Relaxed structures: MgZrTa2O8

In MgZrTa2O8, one O atom in 16 (site 2 of 4) was replaced by N, F or P. All runs used one cell of 24 atoms, in which the atoms and the lattice relaxed.

MgZrTa2O8 (P2), relaxed in HSE06:
{"group": "P2", "cell": {"a": 4.797, "b": 5.7, "c": 5.093, "beta": 91.61}, "sites": [["Mg", "1a", 0, 0.1783, 0], ["O", "2e", 0.2329, 0.1168, 0.345], ["O", "2e", 0.2376, 0.8796, 0.8424], ["O", "2e", 0.279, 0.6118, 0.3188], ["O", "2e", 0.2874, 0.3952, 0.813], ["Ta", "1c", 0.5, 0.6674, 0], ["Ta", "1d", 0.5, 0.318, 0.5], ["Zr", "1b", 0, 0.8297, 0.5]]}

N substituting for O (site 2 of 4) in MgZrTa2O8 (P2), 1 in 16, spin-polarized, relaxed in HSE06:
24
Lattice="-4.4656 -0.0291 -5.326 5.1279 0.014 -4.8836 4.7716 -5.7021 0.211" pbc="T T T"
O 4.001 -3.467 -9.116
O 1.872 -2.231 -8.532
Ta 2.877 -3.909 -7.57
Zr 0.516 -0.979 -7.625
O -0.909 -2.229 -6.796
O 4.102 -5.042 -6.709
O 3.863 -2.22 -6.597
O 1.735 -3.478 -6.026
O 6.562 -3.439 -5.767
O 1.5 -0.681 -5.818
Ta -2.06 -1.92 -5.218
Mg 0.33 -4.717 -5.109
Ta 2.674 -1.94 -5.006
Mg 5.116 -4.685 -4.887
O -0.869 -0.72 -4.343
N 3.953 -0.656 -4.168
O 3.664 -3.456 -4.022
O 1.531 -2.228 -3.41
O 1.349 -5.052 -3.269
O 6.137 -5.048 -3.085
Zr 0.137 -0.966 -2.529
Ta 2.543 -3.879 -2.442
O 3.801 -5.01 -1.631
O 1.185 -0.697 -0.75

N substituting for O (site 2 of 4) in MgZrTa2O8 (P2), 1 in 16, spin-polarized, relaxed in PBEsol:
24
Lattice="-4.4693 -0.0342 -5.309 5.1382 0.019 -4.8731 4.7725 -5.6742 0.2073" pbc="T T T"
O 4.019 -3.452 -9.093
O 1.879 -2.233 -8.518
Zr 0.512 -0.995 -7.621
Ta 2.875 -3.904 -7.545
O -0.907 -2.231 -6.775
O 4.109 -5.027 -6.678
O 3.869 -2.215 -6.581
O 1.729 -3.459 -6.016
O 6.563 -3.414 -5.761
O 1.506 -0.652 -5.816
Ta -2.052 -1.909 -5.2
Mg 0.336 -4.694 -5.097
Ta 2.689 -1.902 -4.991
Mg 5.124 -4.661 -4.878
O -0.864 -0.699 -4.328
N 3.931 -0.624 -4.136
O 3.689 -3.416 -4.008
O 1.522 -2.234 -3.412
O 1.352 -5.045 -3.273
O 6.138 -5.038 -3.085
Zr 0.141 -0.985 -2.516
Ta 2.539 -3.867 -2.438
O 3.803 -4.996 -1.622
O 1.187 -0.676 -0.745

N substituting for O (site 2 of 4) in MgZrTa2O8 (P2), 1 in 16, spin-polarized, relaxed in r2SCAN:
24
Lattice="-4.4695 -0.0346 -5.3262 5.1366 0.0167 -4.8873 4.773 -5.6974 0.2073" pbc="T T T"
O 4.016 -3.467 -9.12
O 1.876 -2.238 -8.544
Ta 2.877 -3.918 -7.573
Zr 0.517 -0.994 -7.632
O -0.909 -2.237 -6.796
O 4.105 -5.042 -6.702
O 3.868 -2.222 -6.599
O 1.727 -3.474 -6.036
O 6.561 -3.432 -5.778
O 1.507 -0.666 -5.821
Ta -2.056 -1.919 -5.218
Mg 0.333 -4.716 -5.115
Ta 2.683 -1.929 -5.007
Mg 5.122 -4.683 -4.893
O -0.868 -0.709 -4.346
N 3.946 -0.642 -4.162
O 3.68 -3.446 -4.022
O 1.527 -2.237 -3.42
O 1.351 -5.057 -3.284
O 6.144 -5.05 -3.097
Zr 0.14 -0.981 -2.527
Ta 2.54 -3.884 -2.445
O 3.801 -5.009 -1.626
O 1.19 -0.682 -0.747

F substituting for O (site 2 of 4) in MgZrTa2O8 (P2), 1 in 16, spin-polarized, relaxed in HSE06:
24
Lattice="-4.44 -0.0239 -5.3402 5.1266 -0.0167 -4.9202 4.78 -5.6974 0.187" pbc="T T T"
O 4.048 -3.515 -9.204
O 1.938 -2.224 -8.576
Ta 2.969 -3.908 -7.669
Zr 0.616 -0.997 -7.567
O 4.144 -5.068 -6.774
O -0.882 -2.207 -6.839
O 3.891 -2.275 -6.656
O 1.714 -3.497 -6.081
O 1.536 -0.723 -5.873
O 6.588 -3.472 -5.808
Ta -2.082 -1.904 -5.29
Mg 0.31 -4.728 -5.197
Ta 2.637 -2.18 -5.035
Mg 5.187 -4.718 -4.931
O -0.86 -0.717 -4.394
F 3.94 -0.697 -4.138
O 3.825 -3.429 -4.003
O 1.306 -5.017 -3.358
O 1.587 -2.124 -3.323
O 6.145 -5.024 -3.113
Zr 0.084 -0.921 -2.566
Ta 2.516 -3.829 -2.533
O 3.747 -5.007 -1.641
O 1.126 -0.679 -0.733

F substituting for O (site 2 of 4) in MgZrTa2O8 (P2), 1 in 16, spin-polarized, relaxed in PBEsol:
24
Lattice="-4.427 -0.0179 -5.3216 5.1333 -0.0148 -4.9212 4.7791 -5.6941 0.1817" pbc="T T T"
O 4.077 -3.501 -9.185
O 1.954 -2.218 -8.56
Ta 2.988 -3.899 -7.657
Zr 0.632 -1 -7.554
O 4.163 -5.065 -6.76
O -0.862 -2.208 -6.821
O 3.896 -2.26 -6.627
O 1.714 -3.492 -6.062
O 1.569 -0.716 -5.852
O 6.585 -3.462 -5.809
Ta -2.076 -1.9 -5.28
Mg 0.311 -4.731 -5.18
Ta 2.643 -2.182 -5.029
Mg 5.191 -4.715 -4.928
O -0.845 -0.699 -4.392
F 3.941 -0.692 -4.147
O 3.842 -3.416 -4.01
O 1.3 -5.02 -3.352
O 1.603 -2.106 -3.335
O 6.15 -5.023 -3.115
Zr 0.085 -0.921 -2.564
Ta 2.519 -3.827 -2.536
O 3.755 -5.009 -1.643
O 1.129 -0.661 -0.736

F substituting for O (site 2 of 4) in MgZrTa2O8 (P2), 1 in 16, spin-polarized, relaxed in r2SCAN:
24
Lattice="-4.4368 -0.019 -5.3371 5.1351 -0.019 -4.9275 4.7869 -5.7066 0.1835" pbc="T T T"
O 4.077 -3.517 -9.204
O 1.954 -2.228 -8.58
Ta 2.988 -3.918 -7.677
Zr 0.627 -1.007 -7.572
O 4.158 -5.077 -6.771
O -0.873 -2.211 -6.837
O 3.899 -2.278 -6.644
O 1.718 -3.506 -6.078
O 1.555 -0.725 -5.866
O 6.589 -3.475 -5.817
Ta -2.084 -1.902 -5.295
Mg 0.312 -4.742 -5.193
Ta 2.642 -2.191 -5.034
Mg 5.196 -4.728 -4.939
O -0.857 -0.702 -4.404
F 3.944 -0.689 -4.154
O 3.851 -3.422 -4.01
O 1.309 -5.027 -3.362
O 1.599 -2.114 -3.333
O 6.158 -5.032 -3.127
Zr 0.078 -0.923 -2.57
Ta 2.523 -3.835 -2.542
O 3.755 -5.017 -1.64
O 1.129 -0.668 -0.733

P substituting for O (site 2 of 4) in MgZrTa2O8 (P2), 1 in 16, spin-polarized, relaxed in HSE06:
24
Lattice="-4.5634 -0.1431 -5.4596 5.1041 0.159 -4.8907 4.657 -5.6662 0.2805" pbc="T T T"
O 3.962 -3.254 -9.235
O 1.754 -2.238 -8.637
O 6.332 -4.991 -8.035
Ta 2.863 -3.997 -7.817
Zr 0.453 -1.051 -7.562
O -1.07 -2.264 -6.872
O 3.773 -2.163 -6.67
O 3.975 -4.928 -6.615
O 1.598 -3.489 -6.257
O 1.318 -0.767 -5.776
O 6.487 -3.301 -5.695
Mg 0.211 -4.614 -5.392
Ta -2.179 -1.91 -5.29
Ta 2.537 -2.173 -5.128
Mg 5.041 -4.619 -4.863
O -1.02 -0.741 -4.363
O 3.512 -3.483 -4.059
P 3.639 -0.261 -4.135
O 1.389 -2.305 -3.444
O 6.03 -4.966 -3.039
Zr 0.036 -0.975 -2.563
Ta 2.331 -3.872 -2.417
O 3.718 -4.926 -1.673
O 1.119 -0.656 -0.763

P substituting for O (site 2 of 4) in MgZrTa2O8 (P2), 1 in 16, spin-polarized, relaxed in PBEsol:
24
Lattice="-4.543 -0.1301 -5.4089 5.1203 0.1636 -4.8783 4.6587 -5.6472 0.2722" pbc="T T T"
O 4.048 -3.196 -9.173
O 1.798 -2.23 -8.592
O 6.339 -4.955 -8.075
Ta 2.914 -3.962 -7.774
Zr 0.464 -1.032 -7.569
O -1.06 -2.244 -6.855
O 4.023 -4.883 -6.562
O 3.805 -2.158 -6.637
O 1.617 -3.486 -6.216
O 1.322 -0.758 -5.781
O 6.514 -3.295 -5.672
Mg 0.292 -4.623 -5.261
Ta -2.135 -1.896 -5.251
Ta 2.559 -2.159 -5.113
Mg 5.06 -4.606 -4.831
O -0.995 -0.683 -4.341
P 3.523 -0.197 -4.097
O 3.56 -3.438 -4.015
O 1.395 -2.3 -3.435
O 6.018 -4.97 -3.014
Zr 0.057 -0.977 -2.547
Ta 2.351 -3.863 -2.406
O 3.714 -4.924 -1.63
O 1.104 -0.657 -0.739

P substituting for O (site 2 of 4) in MgZrTa2O8 (P2), 1 in 16, spin-polarized, relaxed in r2SCAN:
24
Lattice="-4.5605 -0.1436 -5.4498 5.1196 0.1608 -4.8976 4.6615 -5.6608 0.2731" pbc="T T T"
O 4.003 -3.241 -9.235
O 1.777 -2.242 -8.649
O 6.341 -4.986 -8.084
Ta 2.887 -3.997 -7.822
Zr 0.469 -1.075 -7.563
O -1.071 -2.269 -6.875
O 3.793 -2.167 -6.677
O 3.989 -4.922 -6.607
O 1.596 -3.472 -6.267
O 1.336 -0.748 -5.78
O 6.491 -3.3 -5.71
Mg 0.247 -4.618 -5.353
Ta -2.163 -1.904 -5.285
Ta 2.559 -2.169 -5.131
Mg 5.049 -4.62 -4.865
O -1.007 -0.718 -4.369
O 3.532 -3.478 -4.056
P 3.629 -0.257 -4.122
O 1.392 -2.305 -3.453
O 6.027 -4.958 -3.044
Zr 0.046 -0.978 -2.559
Ta 2.329 -3.879 -2.42
O 3.714 -4.925 -1.659
O 1.124 -0.64 -0.756
